Relaxed structures: InGa2As3

In InGa2As3, a fraction x of the In atoms was replaced by Al. Every composition used one cell of 12 atoms with 2 of these sites, and the atoms and the lattice relaxed.

InGa2As3 (Cm), relaxed in PBEsol:
{"group": "Cm", "cell": {"a": 7.11, "b": 12.293, "c": 4.092, "beta": 125.12}, "sites": [["As", "2a", 0.2235, 0, 0.2235], ["As", "4b", 0.2625, 0.3253, 0.2626], ["Ga", "4b", 0.0003, 0.169, 0.0003], ["In", "2a", 0.0008, 0.5, 0.0007]]}

AlGa2As3 (Cm), relaxed in PBEsol:
{"group": "Cm", "cell": {"a": 6.938, "b": 12.018, "c": 4.006, "beta": 125.27}, "sites": [["Al", "2a", 0.4993, 0, 0.9993], ["As", "2a", 0.2495, 0, 0.2496], ["As", "4b", 0.2503, 0.3332, 0.2504], ["Ga", "4b", 0.0002, 0.1669, 0.0002]]}
